Relaxed structures: C5H4O3

Hydrostatic pressure was applied to C5H4O3. The atoms and the lattice relaxed at each pressure.

C5H4O3 (P21/c), relaxed in HSE06+D3 (VASP):
{"group": "P2_1/c", "cell": {"a": 5.088, "b": 5.845, "c": 15.918, "beta": 90.44}, "sites": [["C", "4e", 0.1936, 0.2367, 0.7079], ["C", "4e", 0.2718, 0.6224, 0.4331], ["C", "4e", 0.3509, 0.1024, 0.1744], ["C", "4e", 0.4537, 0.0539, 0.6219], ["C", "4e", 0.4777, 0.721, 0.3817], ["H", "4e", 0.0022, 0.1963, 0.9884], ["H", "4e", 0.0399, 0.2413, 0.7538], ["H", "4e", 0.3509, 0.5782, 0.6878], ["H", "4e", 0.4709, 0.0973, 0.4082], ["O", "4e", 0.1408, 0.7287, 0.9777], ["O", "4e", 0.2282, 0.0858, 0.9339], ["O", "4e", 0.2541, 0.0264, 0.6756]]}

C5H4O3 (P21/c), relaxed in rVV10 (our DFT code):
{"group": "P2_1/c", "cell": {"a": 5.043, "b": 5.791, "c": 15.795, "beta": 91.77}, "sites": [["C", "4e", 0.1863, 0.234, 0.7094], ["C", "4e", 0.2762, 0.6248, 0.4322], ["C", "4e", 0.346, 0.1034, 0.1755], ["C", "4e", 0.4477, 0.0461, 0.6228], ["C", "4e", 0.4827, 0.7245, 0.3807], ["H", "4e", 0.0022, 0.2, 0.99], ["H", "4e", 0.0321, 0.2389, 0.7555], ["H", "4e", 0.3479, 0.5802, 0.689], ["H", "4e", 0.477, 0.108, 0.4071], ["O", "4e", 0.1409, 0.7212, 0.976], ["O", "4e", 0.2338, 0.0878, 0.9343], ["O", "4e", 0.2454, 0.0178, 0.6769]]}

C5H4O3 (P21/c), relaxed in r2SCAN+D3(BJ) (our DFT code):
{"group": "P2_1/c", "cell": {"a": 5.027, "b": 5.817, "c": 15.737, "beta": 91.66}, "sites": [["C", "4e", 0.1901, 0.2358, 0.7083], ["C", "4e", 0.2729, 0.6236, 0.4328], ["C", "4e", 0.3495, 0.1027, 0.1749], ["C", "4e", 0.4507, 0.0509, 0.6221], ["C", "4e", 0.4791, 0.7224, 0.3813], ["H", "4e", 0.0034, 0.1964, 0.9899], ["H", "4e", 0.0358, 0.2396, 0.7542], ["H", "4e", 0.3517, 0.5788, 0.6885], ["H", "4e", 0.4751, 0.1015, 0.408], ["O", "4e", 0.1386, 0.7254, 0.9763], ["O", "4e", 0.2314, 0.0858, 0.9348], ["O", "4e", 0.2494, 0.0235, 0.6757]]}

C5H4O3 (P21/c), relaxed in r2SCAN+D4 (our DFT code):
{"group": "P2_1/c", "cell": {"a": 5.041, "b": 5.831, "c": 15.755, "beta": 91.51}, "sites": [["C", "4e", 0.1907, 0.2375, 0.7079], ["C", "4e", 0.2729, 0.6228, 0.433], ["C", "4e", 0.3501, 0.1016, 0.1745], ["C", "4e", 0.451, 0.0528, 0.6219], ["C", "4e", 0.4788, 0.7212, 0.3815], ["H", "4e", 0.0032, 0.1958, 0.9897], ["H", "4e", 0.036, 0.2416, 0.7535], ["H", "4e", 0.3522, 0.5794, 0.6881], ["H", "4e", 0.475, 0.0992, 0.4083], ["O", "4e", 0.1392, 0.7264, 0.9766], ["O", "4e", 0.2312, 0.0862, 0.9349], ["O", "4e", 0.2497, 0.0254, 0.6754]]}

C5H4O3 (P21/c), at 2 GPa, relaxed in HSE06+D3 (VASP):
{"group": "P2_1/c", "cell": {"a": 4.939, "b": 5.647, "c": 15.189, "beta": 93.08}, "sites": [["C", "4e", 0.183, 0.2332, 0.7096], ["C", "4e", 0.2719, 0.6236, 0.4321], ["C", "4e", 0.3433, 0.1003, 0.1761], ["C", "4e", 0.449, 0.0439, 0.6229], ["C", "4e", 0.4815, 0.7233, 0.3803], ["H", "4e", 0.0043, 0.2014, 0.9874], ["H", "4e", 0.0268, 0.2381, 0.756], ["H", "4e", 0.3431, 0.5865, 0.6897], ["H", "4e", 0.4709, 0.1122, 0.4069], ["O", "4e", 0.1414, 0.7221, 0.9776], ["O", "4e", 0.2257, 0.092, 0.9326], ["O", "4e", 0.2446, 0.0156, 0.6765]]}

C5H4O3 (P21/c), at 2 GPa, relaxed in rVV10 (our DFT code):
{"group": "P2_1/c", "cell": {"a": 4.934, "b": 5.619, "c": 15.141, "beta": 94.03}, "sites": [["C", "4e", 0.1789, 0.2326, 0.711], ["C", "4e", 0.2757, 0.6247, 0.4312], ["C", "4e", 0.3408, 0.1, 0.1773], ["C", "4e", 0.4431, 0.0393, 0.6232], ["C", "4e", 0.4859, 0.7247, 0.3796], ["H", "4e", 0.0038, 0.2045, 0.9892], ["H", "4e", 0.0241, 0.2373, 0.758], ["H", "4e", 0.3434, 0.5889, 0.6914], ["H", "4e", 0.478, 0.1189, 0.4067], ["O", "4e", 0.1418, 0.7159, 0.9759], ["O", "4e", 0.2297, 0.0942, 0.9329], ["O", "4e", 0.2375, 0.0102, 0.6773]]}

C5H4O3 (P21/c), at 2 GPa, relaxed in r2SCAN+D3(BJ) (our DFT code):
{"group": "P2_1/c", "cell": {"a": 4.914, "b": 5.622, "c": 15.024, "beta": 93.98}, "sites": [["C", "4e", 0.181, 0.2337, 0.7101], ["C", "4e", 0.2727, 0.6238, 0.4317], ["C", "4e", 0.3432, 0.0993, 0.1768], ["C", "4e", 0.4455, 0.0425, 0.6226], ["C", "4e", 0.4827, 0.7233, 0.3799], ["H", "4e", 0.0052, 0.2015, 0.9889], ["H", "4e", 0.025, 0.2376, 0.7566], ["H", "4e", 0.3461, 0.5882, 0.6912], ["H", "4e", 0.4763, 0.1146, 0.4075], ["O", "4e", 0.1399, 0.7194, 0.9763], ["O", "4e", 0.2278, 0.0929, 0.9332], ["O", "4e", 0.2401, 0.0143, 0.6762]]}

C5H4O3 (P21/c), at 2 GPa, relaxed in r2SCAN+D4 (our DFT code):
{"group": "P2_1/c", "cell": {"a": 4.916, "b": 5.627, "c": 15.045, "beta": 93.89}, "sites": [["C", "4e", 0.1815, 0.2348, 0.71], ["C", "4e", 0.2727, 0.6232, 0.4317], ["C", "4e", 0.3439, 0.0985, 0.1769], ["C", "4e", 0.4452, 0.0439, 0.6225], ["C", "4e", 0.4826, 0.7224, 0.3799], ["H", "4e", 0.0053, 0.2011, 0.9889], ["H", "4e", 0.0257, 0.2389, 0.7566], ["H", "4e", 0.3471, 0.5887, 0.6914], ["H", "4e", 0.4772, 0.113, 0.4078], ["O", "4e", 0.1399, 0.7199, 0.9762], ["O", "4e", 0.2278, 0.0933, 0.9333], ["O", "4e", 0.2398, 0.0155, 0.6761]]}

C5H4O3 (P21/c), at 4 GPa, relaxed in HSE06+D3 (VASP):
{"group": "P2_1/c", "cell": {"a": 4.846, "b": 5.528, "c": 14.854, "beta": 94.63}, "sites": [["C", "4e", 0.1776, 0.234, 0.7107], ["C", "4e", 0.2719, 0.6227, 0.4314], ["C", "4e", 0.3401, 0.0964, 0.1773], ["C", "4e", 0.4452, 0.0404, 0.6234], ["C", "4e", 0.4837, 0.7222, 0.3794], ["H", "4e", 0.0054, 0.2044, 0.987], ["H", "4e", 0.021, 0.239, 0.7577], ["H", "4e", 0.3411, 0.5942, 0.6913], ["H", "4e", 0.4728, 0.1187, 0.4063], ["O", "4e", 0.1424, 0.7189, 0.9772], ["O", "4e", 0.2237, 0.0974, 0.9321], ["O", "4e", 0.2381, 0.012, 0.6768]]}

C5H4O3 (P21/c), at 4 GPa, relaxed in rVV10 (our DFT code):
{"group": "P2_1/c", "cell": {"a": 4.851, "b": 5.516, "c": 14.824, "beta": 95.41}, "sites": [["C", "4e", 0.1746, 0.2312, 0.7119], ["C", "4e", 0.2749, 0.6246, 0.4307], ["C", "4e", 0.3376, 0.098, 0.1781], ["C", "4e", 0.441, 0.0353, 0.6233], ["C", "4e", 0.4875, 0.7246, 0.3791], ["H", "4e", 0.0052, 0.2069, 0.9885], ["H", "4e", 0.0197, 0.2354, 0.7594], ["H", "4e", 0.3403, 0.5941, 0.6926], ["H", "4e", 0.477, 0.1251, 0.4063], ["O", "4e", 0.142, 0.7128, 0.9758], ["O", "4e", 0.2266, 0.0983, 0.9321], ["O", "4e", 0.2331, 0.0052, 0.6773]]}

C5H4O3 (P21/c), at 4 GPa, relaxed in r2SCAN+D3(BJ) (our DFT code):
{"group": "P2_1/c", "cell": {"a": 4.826, "b": 5.503, "c": 14.729, "beta": 95.39}, "sites": [["C", "4e", 0.1762, 0.2341, 0.7112], ["C", "4e", 0.2723, 0.6226, 0.431], ["C", "4e", 0.3403, 0.0954, 0.1781], ["C", "4e", 0.4418, 0.0394, 0.6228], ["C", "4e", 0.4848, 0.7218, 0.3792], ["H", "4e", 0.0063, 0.2041, 0.9883], ["H", "4e", 0.0204, 0.2377, 0.7585], ["H", "4e", 0.3445, 0.5958, 0.693], ["H", "4e", 0.4782, 0.1204, 0.4074], ["O", "4e", 0.1407, 0.7166, 0.9759], ["O", "4e", 0.2248, 0.0987, 0.9325], ["O", "4e", 0.2341, 0.0106, 0.6763]]}

C5H4O3 (P21/c), at 4 GPa, relaxed in r2SCAN+D4 (our DFT code):
{"group": "P2_1/c", "cell": {"a": 4.826, "b": 5.507, "c": 14.746, "beta": 95.32}, "sites": [["C", "4e", 0.1766, 0.2346, 0.7111], ["C", "4e", 0.2723, 0.6223, 0.431], ["C", "4e", 0.3407, 0.0951, 0.178], ["C", "4e", 0.4418, 0.0402, 0.6228], ["C", "4e", 0.4848, 0.7214, 0.3792], ["H", "4e", 0.0065, 0.204, 0.9883], ["H", "4e", 0.0208, 0.2383, 0.7583], ["H", "4e", 0.345, 0.5959, 0.6931], ["H", "4e", 0.4783, 0.1194, 0.4075], ["O", "4e", 0.1407, 0.7168, 0.9759], ["O", "4e", 0.2249, 0.0988, 0.9325], ["O", "4e", 0.234, 0.0111, 0.6762]]}

C5H4O3 (P21/c), at 6 GPa, relaxed in HSE06+D3 (VASP):
{"group": "P2_1/c", "cell": {"a": 4.77, "b": 5.44, "c": 14.641, "beta": 95.79}, "sites": [["C", "4e", 0.1741, 0.2338, 0.7115], ["C", "4e", 0.2716, 0.622, 0.431], ["C", "4e", 0.3381, 0.0938, 0.1782], ["C", "4e", 0.4427, 0.0377, 0.6235], ["C", "4e", 0.4851, 0.7214, 0.3788], ["H", "4e", 0.0068, 0.2065, 0.9867], ["H", "4e", 0.0175, 0.2386, 0.759], ["H", "4e", 0.3401, 0.5996, 0.6927], ["H", "4e", 0.4734, 0.1233, 0.4062], ["O", "4e", 0.1427, 0.7166, 0.9769], ["O", "4e", 0.2222, 0.1018, 0.9318], ["O", "4e", 0.2336, 0.0088, 0.6769]]}

C5H4O3 (P21/c), at 6 GPa, relaxed in rVV10 (our DFT code):
{"group": "P2_1/c", "cell": {"a": 4.789, "b": 5.438, "c": 14.61, "beta": 96.44}, "sites": [["C", "4e", 0.1717, 0.2313, 0.7125], ["C", "4e", 0.2744, 0.6239, 0.4303], ["C", "4e", 0.3355, 0.0953, 0.1787], ["C", "4e", 0.4393, 0.0332, 0.6235], ["C", "4e", 0.4888, 0.7235, 0.3787], ["H", "4e", 0.0061, 0.2088, 0.9879], ["H", "4e", 0.0169, 0.2352, 0.7605], ["H", "4e", 0.3385, 0.5993, 0.6934], ["H", "4e", 0.4762, 0.1291, 0.4059], ["O", "4e", 0.1427, 0.7108, 0.9757], ["O", "4e", 0.2242, 0.1021, 0.9316], ["O", "4e", 0.2297, 0.0025, 0.6774]]}

C5H4O3 (P21/c), at 6 GPa, relaxed in r2SCAN+D3(BJ) (our DFT code):
{"group": "P2_1/c", "cell": {"a": 4.749, "b": 5.412, "c": 14.576, "beta": 96.51}, "sites": [["C", "4e", 0.173, 0.2351, 0.7121], ["C", "4e", 0.2721, 0.6213, 0.4306], ["C", "4e", 0.3383, 0.0917, 0.1789], ["C", "4e", 0.4389, 0.0374, 0.6231], ["C", "4e", 0.4865, 0.72, 0.3786], ["H", "4e", 0.0068, 0.2065, 0.9881], ["H", "4e", 0.0176, 0.2384, 0.7598], ["H", "4e", 0.3436, 0.6023, 0.6942], ["H", "4e", 0.4793, 0.1245, 0.4069], ["O", "4e", 0.1419, 0.7144, 0.9755], ["O", "4e", 0.2225, 0.1035, 0.9322], ["O", "4e", 0.2296, 0.0083, 0.6765]]}

C5H4O3 (P21/c), at 6 GPa, relaxed in r2SCAN+D4 (our DFT code):
{"group": "P2_1/c", "cell": {"a": 4.753, "b": 5.418, "c": 14.566, "beta": 96.41}, "sites": [["C", "4e", 0.1733, 0.2351, 0.7119], ["C", "4e", 0.272, 0.6212, 0.4306], ["C", "4e", 0.3386, 0.0918, 0.1788], ["C", "4e", 0.4393, 0.038, 0.623], ["C", "4e", 0.4863, 0.7199, 0.3786], ["H", "4e", 0.0073, 0.2061, 0.9879], ["H", "4e", 0.0178, 0.2385, 0.7596], ["H", "4e", 0.3438, 0.6019, 0.6942], ["H", "4e", 0.4788, 0.1236, 0.4071], ["O", "4e", 0.1416, 0.7147, 0.9756], ["O", "4e", 0.2226, 0.1034, 0.9321], ["O", "4e", 0.2298, 0.0085, 0.6763]]}

C5H4O3 (P21/c), at 8 GPa, relaxed in HSE06+D3 (VASP):
{"group": "P2_1/c", "cell": {"a": 4.701, "b": 5.368, "c": 14.502, "beta": 96.73}, "sites": [["C", "4e", 0.1712, 0.2332, 0.7124], ["C", "4e", 0.2716, 0.6217, 0.4306], ["C", "4e", 0.3364, 0.092, 0.1792], ["C", "4e", 0.4401, 0.0353, 0.6237], ["C", "4e", 0.4865, 0.7208, 0.3783], ["H", "4e", 0.0081, 0.2084, 0.9865], ["H", "4e", 0.0154, 0.2375, 0.7604], ["H", "4e", 0.3399, 0.6035, 0.6942], ["H", "4e", 0.4748, 0.1272, 0.4061], ["O", "4e", 0.1429, 0.7145, 0.9765], ["O", "4e", 0.2209, 0.1052, 0.9316], ["O", "4e", 0.2293, 0.0058, 0.6769]]}

C5H4O3 (P21/c), at 8 GPa, relaxed in rVV10 (our DFT code):
{"group": "P2_1/c", "cell": {"a": 4.729, "b": 5.368, "c": 14.494, "beta": 97.35}, "sites": [["C", "4e", 0.1696, 0.2329, 0.713], ["C", "4e", 0.2741, 0.6225, 0.43], ["C", "4e", 0.3345, 0.0917, 0.1792], ["C", "4e", 0.4372, 0.0326, 0.6236], ["C", "4e", 0.4899, 0.7214, 0.3783], ["H", "4e", 0.0063, 0.2107, 0.9877], ["H", "4e", 0.0155, 0.2365, 0.7615], ["H", "4e", 0.3384, 0.605, 0.6943], ["H", "4e", 0.4769, 0.1312, 0.4056], ["O", "4e", 0.1438, 0.7093, 0.9754], ["O", "4e", 0.2219, 0.1063, 0.9314], ["O", "4e", 0.2263, 0.0016, 0.6773]]}

C5H4O3 (P21/c), at 8 GPa, relaxed in r2SCAN+D4 (our DFT code):
{"group": "P2_1/c", "cell": {"a": 4.698, "b": 5.351, "c": 14.416, "beta": 97.28}, "sites": [["C", "4e", 0.1709, 0.2354, 0.7125], ["C", "4e", 0.2717, 0.6204, 0.4303], ["C", "4e", 0.3366, 0.0893, 0.1793], ["C", "4e", 0.4381, 0.0364, 0.6232], ["C", "4e", 0.4874, 0.7186, 0.3783], ["H", "4e", 0.0078, 0.2076, 0.9874], ["H", "4e", 0.0155, 0.2384, 0.7605], ["H", "4e", 0.3418, 0.6066, 0.6947], ["H", "4e", 0.4778, 0.1268, 0.4065], ["O", "4e", 0.1427, 0.7132, 0.9756], ["O", "4e", 0.2207, 0.1071, 0.9319], ["O", "4e", 0.2272, 0.0062, 0.6765]]}
